Relaxed structures: Y2Pt3ZnGa4

In Y2Pt3ZnGa4, one Pt atom in 9 (4-fold site) was replaced by Ni, Cu or Au. All runs used one cell of 30 atoms, in which the atoms and the lattice relaxed.

Y2Pt3ZnGa4 (C222), relaxed in r2SCAN:
{"group": "C222", "cell": {"a": 5.844, "b": 5.87, "c": 10.685}, "sites": [["Ga", "2c", 0, 0.5, 0.5], ["Ga", "2d", 0, 0, 0.5], ["Ga", "4k", 0.25, 0.25, 0.8645], ["Pt", "2a", 0, 0, 0], ["Pt", "4k", 0.25, 0.25, 0.6358], ["Y", "4k", 0.25, 0.25, 0.2531], ["Zn", "2b", 0, 0.5, 0]]}

Y2Pt3ZnGa4 (C222), relaxed in PBEsol:
{"group": "C222", "cell": {"a": 5.795, "b": 5.814, "c": 10.691}, "sites": [["Ga", "2c", 0, 0.5, 0.5], ["Ga", "2d", 0, 0, 0.5], ["Ga", "4k", 0.25, 0.25, 0.8641], ["Pt", "2a", 0, 0, 0], ["Pt", "4k", 0.25, 0.25, 0.6368], ["Y", "4k", 0.25, 0.25, 0.2536], ["Zn", "2b", 0, 0.5, 0]]}

Y2Pt3ZnGa4 (C222), relaxed in r2SCAN+rVV10:
{"group": "C222", "cell": {"a": 5.818, "b": 5.841, "c": 10.666}, "sites": [["Ga", "2c", 0, 0.5, 0.5], ["Ga", "2d", 0, 0, 0.5], ["Ga", "4k", 0.25, 0.25, 0.8644], ["Pt", "2a", 0, 0, 0], ["Pt", "4k", 0.25, 0.25, 0.6361], ["Y", "4k", 0.25, 0.25, 0.2529], ["Zn", "2b", 0, 0.5, 0]]}

Y2Pt3ZnGa4 (C222), relaxed in HISS:
{"group": "C222", "cell": {"a": 5.846, "b": 5.863, "c": 10.671}, "sites": [["Ga", "2c", 0, 0.5, 0.5], ["Ga", "2d", 0, 0, 0.5], ["Ga", "4k", 0.25, 0.25, 0.8635], ["Pt", "2a", 0, 0, 0], ["Pt", "4k", 0.25, 0.25, 0.635], ["Y", "4k", 0.25, 0.25, 0.2547], ["Zn", "2b", 0, 0.5, 0]]}

Y2Pt3ZnGa4 (C222), relaxed in HSE06:
{"group": "C222", "cell": {"a": 5.86, "b": 5.879, "c": 10.713}, "sites": [["Ga", "2c", 0, 0.5, 0.5], ["Ga", "2d", 0, 0, 0.5], ["Ga", "4k", 0.25, 0.25, 0.8635], ["Pt", "2a", 0, 0, 0], ["Pt", "4k", 0.25, 0.25, 0.6353], ["Y", "4k", 0.25, 0.25, 0.2551], ["Zn", "2b", 0, 0.5, 0]]}

Ni substituting for Pt (4-fold site) in Y2Pt3ZnGa4 (C222), 1 in 9, relaxed in r2SCAN:
{"group": "C222", "cell": {"a": 5.774, "b": 18.062, "c": 10.435}, "sites": [["Ga", "2c", 0, 0.5, 0.5], ["Ga", "2d", 0, 0, 0.5], ["Ga", "4h", 0, 0.1763, 0.5], ["Ga", "4h", 0, 0.3234, 0.5], ["Ga", "4k", 0.25, 0.25, 0.8969], ["Ga", "8l", 0.2368, 0.0716, 0.1442], ["Ni", "2a", 0, 0, 0], ["Pt", "4g", 0, 0.3494, 0], ["Pt", "4k", 0.25, 0.25, 0.6598], ["Pt", "8l", 0.2499, 0.4114, 0.3758], ["Y", "4k", 0.25, 0.25, 0.2319], ["Y", "8l", 0.2442, 0.4123, 0.7409], ["Zn", "2b", 0, 0.5, 0], ["Zn", "4g", 0, 0.1479, 0]]}

Ni substituting for Pt (4-fold site) in Y2Pt3ZnGa4 (C222), 1 in 9, relaxed in PBEsol:
{"group": "C222", "cell": {"a": 5.725, "b": 17.98, "c": 10.394}, "sites": [["Ga", "2c", 0, 0.5, 0.5], ["Ga", "2d", 0, 0, 0.5], ["Ga", "4h", 0, 0.1769, 0.5], ["Ga", "4h", 0, 0.3228, 0.5], ["Ga", "4k", 0.25, 0.25, 0.8993], ["Ga", "8l", 0.2366, 0.0706, 0.1454], ["Ni", "2a", 0, 0, 0], ["Pt", "4g", 0, 0.3505, 0], ["Pt", "4k", 0.25, 0.25, 0.6622], ["Pt", "8l", 0.2498, 0.411, 0.3761], ["Y", "4k", 0.25, 0.25, 0.2307], ["Y", "8l", 0.2439, 0.412, 0.7398], ["Zn", "2b", 0, 0.5, 0], ["Zn", "4g", 0, 0.147, 0]]}

Ni substituting for Pt (4-fold site) in Y2Pt3ZnGa4 (C222), 1 in 9, relaxed in r2SCAN+rVV10:
{"group": "C222", "cell": {"a": 5.751, "b": 18.0, "c": 10.399}, "sites": [["Ga", "2c", 0, 0.5, 0.5], ["Ga", "2d", 0, 0, 0.5], ["Ga", "4h", 0, 0.1765, 0.5], ["Ga", "4h", 0, 0.3232, 0.5], ["Ga", "4k", 0.25, 0.25, 0.8977], ["Ga", "8l", 0.2366, 0.0714, 0.1445], ["Ni", "2a", 0, 0, 0], ["Pt", "4g", 0, 0.3497, 0], ["Pt", "4k", 0.25, 0.25, 0.6605], ["Pt", "8l", 0.2498, 0.4113, 0.376], ["Y", "4k", 0.25, 0.25, 0.2316], ["Y", "8l", 0.2443, 0.4125, 0.7405], ["Zn", "2b", 0, 0.5, 0], ["Zn", "4g", 0, 0.1478, 0]]}

Ni substituting for Pt (4-fold site) in Y2Pt3ZnGa4 (C222), 1 in 9, relaxed in HSE06:
{"group": "C222", "cell": {"a": 5.756, "b": 18.43, "c": 10.339}, "sites": [["Ga", "2c", 0, 0.5, 0.5], ["Ga", "2d", 0, 0, 0.5], ["Ga", "4h", 0, 0.1798, 0.5], ["Ga", "4h", 0, 0.3199, 0.5], ["Ga", "4k", 0.25, 0.25, 0.907], ["Ga", "8l", 0.2367, 0.0687, 0.1499], ["Ni", "2a", 0, 0, 0], ["Pt", "4g", 0, 0.3521, 0], ["Pt", "4k", 0.25, 0.25, 0.6679], ["Pt", "8l", 0.2497, 0.09, 0.3827], ["Y", "4k", 0.25, 0.25, 0.231], ["Y", "8l", 0.2415, 0.411, 0.7365], ["Zn", "2b", 0, 0.5, 0], ["Zn", "4g", 0, 0.1433, 0]]}

Cu substituting for Pt (4-fold site) in Y2Pt3ZnGa4 (C222), 1 in 9, relaxed in r2SCAN:
{"group": "C222", "cell": {"a": 5.866, "b": 17.531, "c": 10.636}, "sites": [["Cu", "2a", 0, 0, 0], ["Ga", "2c", 0, 0.5, 0.5], ["Ga", "2d", 0, 0, 0.5], ["Ga", "4h", 0, 0.1664, 0.5], ["Ga", "4h", 0, 0.3335, 0.5], ["Ga", "4k", 0.25, 0.25, 0.8654], ["Ga", "8l", 0.2446, 0.0818, 0.1336], ["Pt", "4g", 0, 0.334, 0], ["Pt", "4k", 0.25, 0.25, 0.6359], ["Pt", "8l", 0.2495, 0.4168, 0.3637], ["Y", "4k", 0.25, 0.25, 0.2502], ["Y", "8l", 0.2475, 0.4165, 0.749], ["Zn", "2b", 0, 0.5, 0], ["Zn", "4g", 0, 0.1667, 0]]}

Cu substituting for Pt (4-fold site) in Y2Pt3ZnGa4 (C222), 1 in 9, relaxed in PBEsol:
{"group": "C222", "cell": {"a": 5.807, "b": 17.373, "c": 10.654}, "sites": [["Cu", "2a", 0, 0, 0], ["Ga", "2c", 0, 0.5, 0.5], ["Ga", "2d", 0, 0, 0.5], ["Ga", "4h", 0, 0.1664, 0.5], ["Ga", "4h", 0, 0.3335, 0.5], ["Ga", "4k", 0.25, 0.25, 0.8651], ["Ga", "8l", 0.2436, 0.0816, 0.1337], ["Pt", "4g", 0, 0.3343, 0], ["Pt", "4k", 0.25, 0.25, 0.637], ["Pt", "8l", 0.2496, 0.4167, 0.3624], ["Y", "4k", 0.25, 0.25, 0.2503], ["Y", "8l", 0.2472, 0.4165, 0.7487], ["Zn", "2b", 0, 0.5, 0], ["Zn", "4g", 0, 0.1671, 0]]}

Cu substituting for Pt (4-fold site) in Y2Pt3ZnGa4 (C222), 1 in 9, relaxed in r2SCAN+rVV10:
{"group": "C222", "cell": {"a": 5.837, "b": 17.453, "c": 10.618}, "sites": [["Cu", "2a", 0, 0, 0], ["Ga", "2c", 0, 0.5, 0.5], ["Ga", "2d", 0, 0, 0.5], ["Ga", "4h", 0, 0.1664, 0.5], ["Ga", "4h", 0, 0.3335, 0.5], ["Ga", "4k", 0.25, 0.25, 0.8652], ["Ga", "8l", 0.2441, 0.0817, 0.1334], ["Pt", "4g", 0, 0.334, 0], ["Pt", "4k", 0.25, 0.25, 0.6361], ["Pt", "8l", 0.2496, 0.4168, 0.3633], ["Y", "4k", 0.25, 0.25, 0.25], ["Y", "8l", 0.2474, 0.4165, 0.7493], ["Zn", "2b", 0, 0.5, 0], ["Zn", "4g", 0, 0.1669, 0]]}

Cu substituting for Pt (4-fold site) in Y2Pt3ZnGa4 (C222), 1 in 9, relaxed in HISS:
{"group": "C222", "cell": {"a": 5.87, "b": 17.571, "c": 10.614}, "sites": [["Cu", "2a", 0, 0, 0], ["Ga", "2c", 0, 0.5, 0.5], ["Ga", "2d", 0, 0, 0.5], ["Ga", "4h", 0, 0.1654, 0.5], ["Ga", "4h", 0, 0.3347, 0.5], ["Ga", "4k", 0.25, 0.25, 0.8614], ["Ga", "8l", 0.2485, 0.0835, 0.134], ["Pt", "4g", 0, 0.3319, 0], ["Pt", "4k", 0.25, 0.25, 0.6321], ["Pt", "8l", 0.2498, 0.4174, 0.364], ["Y", "4k", 0.25, 0.25, 0.2543], ["Y", "8l", 0.2479, 0.4168, 0.7477], ["Zn", "2b", 0, 0.5, 0], ["Zn", "4g", 0, 0.1687, 0]]}

Cu substituting for Pt (4-fold site) in Y2Pt3ZnGa4 (C222), 1 in 9, relaxed in HSE06:
{"group": "C222", "cell": {"a": 5.881, "b": 17.595, "c": 10.674}, "sites": [["Cu", "2a", 0, 0, 0], ["Ga", "2c", 0, 0.5, 0.5], ["Ga", "2d", 0, 0, 0.5], ["Ga", "4h", 0, 0.166, 0.5], ["Ga", "4h", 0, 0.334, 0.5], ["Ga", "4k", 0.25, 0.25, 0.8628], ["Ga", "8l", 0.2478, 0.083, 0.1348], ["Pt", "4g", 0, 0.3328, 0], ["Pt", "4k", 0.25, 0.25, 0.634], ["Pt", "8l", 0.2497, 0.4171, 0.3642], ["Y", "4k", 0.25, 0.25, 0.2535], ["Y", "8l", 0.248, 0.4166, 0.7468], ["Zn", "2b", 0, 0.5, 0], ["Zn", "4g", 0, 0.1678, 0]]}

Au substituting for Pt (4-fold site) in Y2Pt3ZnGa4 (C222), 1 in 9, relaxed in r2SCAN:
{"group": "C222", "cell": {"a": 5.891, "b": 17.625, "c": 10.659}, "sites": [["Au", "2a", 0, 0, 0], ["Ga", "2c", 0, 0.5, 0.5], ["Ga", "2d", 0, 0, 0.5], ["Ga", "4h", 0, 0.1661, 0.5], ["Ga", "4h", 0, 0.334, 0.5], ["Ga", "4k", 0.25, 0.25, 0.8616], ["Ga", "8l", 0.2433, 0.4139, 0.1368], ["Pt", "4g", 0, 0.3313, 0], ["Pt", "4k", 0.25, 0.25, 0.633], ["Pt", "8l", 0.2499, 0.4171, 0.3651], ["Y", "4k", 0.25, 0.25, 0.255], ["Y", "8l", 0.2494, 0.0832, 0.7458], ["Zn", "2b", 0, 0.5, 0], ["Zn", "4g", 0, 0.1694, 0]]}

Au substituting for Pt (4-fold site) in Y2Pt3ZnGa4 (C222), 1 in 9, relaxed in PBEsol:
{"group": "C222", "cell": {"a": 5.834, "b": 17.464, "c": 10.674}, "sites": [["Au", "2a", 0, 0, 0], ["Ga", "2c", 0, 0.5, 0.5], ["Ga", "2d", 0, 0, 0.5], ["Ga", "4h", 0, 0.1662, 0.5], ["Ga", "4h", 0, 0.3339, 0.5], ["Ga", "4k", 0.25, 0.25, 0.8616], ["Ga", "8l", 0.2439, 0.4141, 0.137], ["Pt", "4g", 0, 0.3315, 0], ["Pt", "4k", 0.25, 0.25, 0.6344], ["Pt", "8l", 0.2499, 0.417, 0.3641], ["Y", "4k", 0.25, 0.25, 0.2551], ["Y", "8l", 0.2494, 0.0832, 0.7454], ["Zn", "2b", 0, 0.5, 0], ["Zn", "4g", 0, 0.1692, 0]]}

Au substituting for Pt (4-fold site) in Y2Pt3ZnGa4 (C222), 1 in 9, relaxed in r2SCAN+rVV10:
{"group": "C222", "cell": {"a": 5.862, "b": 17.537, "c": 10.644}, "sites": [["Au", "2a", 0, 0, 0], ["Ga", "2c", 0, 0.5, 0.5], ["Ga", "2d", 0, 0, 0.5], ["Ga", "4h", 0, 0.1662, 0.5], ["Ga", "4h", 0, 0.3339, 0.5], ["Ga", "4k", 0.25, 0.25, 0.8618], ["Ga", "8l", 0.2437, 0.4141, 0.1369], ["Pt", "4g", 0, 0.3316, 0], ["Pt", "4k", 0.25, 0.25, 0.6336], ["Pt", "8l", 0.2499, 0.417, 0.3648], ["Y", "4k", 0.25, 0.25, 0.2546], ["Y", "8l", 0.2494, 0.0832, 0.7461], ["Zn", "2b", 0, 0.5, 0], ["Zn", "4g", 0, 0.1692, 0]]}

Au substituting for Pt (4-fold site) in Y2Pt3ZnGa4 (C222), 1 in 9, relaxed in HISS:
{"group": "C222", "cell": {"a": 5.886, "b": 17.635, "c": 10.646}, "sites": [["Au", "2a", 0, 0, 0], ["Ga", "2c", 0, 0.5, 0.5], ["Ga", "2d", 0, 0, 0.5], ["Ga", "4h", 0, 0.1656, 0.5], ["Ga", "4h", 0, 0.3345, 0.5], ["Ga", "4k", 0.25, 0.25, 0.8596], ["Ga", "8l", 0.2419, 0.4134, 0.1376], ["Pt", "4g", 0, 0.3308, 0], ["Pt", "4k", 0.25, 0.25, 0.6311], ["Pt", "8l", 0.2499, 0.4173, 0.3656], ["Y", "4k", 0.25, 0.25, 0.2572], ["Y", "8l", 0.2492, 0.0831, 0.7446], ["Zn", "2b", 0, 0.5, 0], ["Zn", "4g", 0, 0.1699, 0]]}

Au substituting for Pt (4-fold site) in Y2Pt3ZnGa4 (C222), 1 in 9, relaxed in HSE06:
{"group": "C222", "cell": {"a": 5.9, "b": 17.673, "c": 10.697}, "sites": [["Au", "2a", 0, 0, 0], ["Ga", "2c", 0, 0.5, 0.5], ["Ga", "2d", 0, 0, 0.5], ["Ga", "4h", 0, 0.1659, 0.5], ["Ga", "4h", 0, 0.3342, 0.5], ["Ga", "4k", 0.25, 0.25, 0.86], ["Ga", "8l", 0.2419, 0.4135, 0.1379], ["Pt", "4g", 0, 0.3309, 0], ["Pt", "4k", 0.25, 0.25, 0.632], ["Pt", "8l", 0.2499, 0.4171, 0.3654], ["Y", "4k", 0.25, 0.25, 0.2572], ["Y", "8l", 0.249, 0.0831, 0.7441], ["Zn", "2b", 0, 0.5, 0], ["Zn", "4g", 0, 0.1696, 0]]}
